Relaxed structures: CdSnO2

Hydrostatic pressure was applied to CdSnO2. The atoms and the lattice relaxed at each pressure.

CdSnO2 (P4/nmm), at 1 GPa, relaxed in rev-vdW-DF2 (VASP):
{"group": "P4/nmm", "origin": 2, "cell": {"a": 4.038, "c": 7.845}, "sites": [["Cd", "2c", 0.25, 0.25, 0.9085], ["O", "4f", 0.25, 0.75, 0.2094], ["Sn", "2c", 0.25, 0.25, 0.347]]}

CdSnO2 (P4/nmm), at 2 GPa, relaxed in rev-vdW-DF2 (VASP):
{"group": "P4/nmm", "origin": 2, "cell": {"a": 4.025, "c": 7.72}, "sites": [["Cd", "2c", 0.25, 0.25, 0.9107], ["O", "4f", 0.25, 0.75, 0.2105], ["Sn", "2c", 0.25, 0.25, 0.3506]]}

CdSnO2 (P4/nmm), at 3 GPa, relaxed in rev-vdW-DF2 (VASP):
{"group": "P4/nmm", "origin": 2, "cell": {"a": 4.012, "c": 7.622}, "sites": [["Cd", "2c", 0.25, 0.25, 0.9126], ["O", "4f", 0.25, 0.75, 0.2114], ["Sn", "2c", 0.25, 0.25, 0.3536]]}
